Relaxed structures: ZrPdGe

In ZrPdGe, one Pd atom in 16 was replaced by Ni, Cu or Pt. All runs used one cell of 48 atoms, in which the atoms and the lattice relaxed.

Ni substituting for Pd in ZrPdGe (F-43m), 1 in 16, relaxed in r2SCAN:
{"group": "I-43m", "cell": {"a": 12.234}, "sites": [["Ge", "8c", 0.122, 0.122, 0.878], ["Ge", "24g", 0.1252, 0.1252, 0.3744], ["Ni", "2a", 0, 0, 0], ["Pd", "6b", 0, 0, 0.5], ["Pd", "24g", 0.0002, 0.2492, 0.7508], ["Zr", "8c", 0.1212, 0.1212, 0.1212], ["Zr", "24g", 0.1248, 0.3749, 0.3749]]}

Ni substituting for Pd in ZrPdGe (F-43m), 1 in 16, relaxed in PBEsol:
{"group": "I-43m", "cell": {"a": 12.152}, "sites": [["Ge", "8c", 0.1222, 0.1222, 0.8778], ["Ge", "24g", 0.1252, 0.1252, 0.3744], ["Ni", "2a", 0, 0, 0], ["Pd", "6b", 0, 0, 0.5], ["Pd", "24g", 0.0002, 0.2492, 0.7508], ["Zr", "8c", 0.1212, 0.1212, 0.1212], ["Zr", "24g", 0.1248, 0.3749, 0.3749]]}

Cu substituting for Pd in ZrPdGe (F-43m), 1 in 16, relaxed in r2SCAN:
{"group": "I-43m", "cell": {"a": 12.247}, "sites": [["Cu", "2a", 0, 0, 0], ["Ge", "8c", 0.1228, 0.1228, 0.8772], ["Ge", "24g", 0.1251, 0.1251, 0.3748], ["Pd", "6b", 0, 0, 0.5], ["Pd", "24g", 0.0002, 0.2494, 0.7506], ["Zr", "8c", 0.1235, 0.1235, 0.1235], ["Zr", "24g", 0.1245, 0.3749, 0.3749]]}

Cu substituting for Pd in ZrPdGe (F-43m), 1 in 16, relaxed in PBEsol:
{"group": "I-43m", "cell": {"a": 12.164}, "sites": [["Cu", "2a", 0, 0, 0], ["Ge", "8c", 0.1231, 0.1231, 0.8769], ["Ge", "24g", 0.1251, 0.1251, 0.3748], ["Pd", "6b", 0, 0, 0.5], ["Pd", "24g", 0.0002, 0.2494, 0.7506], ["Zr", "8c", 0.1233, 0.1233, 0.1233], ["Zr", "24g", 0.1245, 0.3749, 0.3749]]}

Pt substituting for Pd in ZrPdGe (F-43m), 1 in 16, relaxed in r2SCAN:
{"group": "I-43m", "cell": {"a": 12.271}, "sites": [["Ge", "8c", 0.1254, 0.1254, 0.8746], ["Ge", "24g", 0.1249, 0.375, 0.625], ["Pd", "6b", 0, 0, 0.5], ["Pd", "24g", 0.0002, 0.25, 0.75], ["Pt", "2a", 0, 0, 0], ["Zr", "8c", 0.1255, 0.1255, 0.1255], ["Zr", "24g", 0.1249, 0.3751, 0.3751]]}

Pt substituting for Pd in ZrPdGe (F-43m), 1 in 16, relaxed in PBEsol:
{"group": "I-43m", "cell": {"a": 12.189}, "sites": [["Ge", "8c", 0.1255, 0.1255, 0.8745], ["Ge", "24g", 0.1249, 0.375, 0.625], ["Pd", "6b", 0, 0, 0.5], ["Pd", "24g", 0.0002, 0.2501, 0.7499], ["Pt", "2a", 0, 0, 0], ["Zr", "8c", 0.1255, 0.1255, 0.1255], ["Zr", "24g", 0.1249, 0.3751, 0.3751]]}
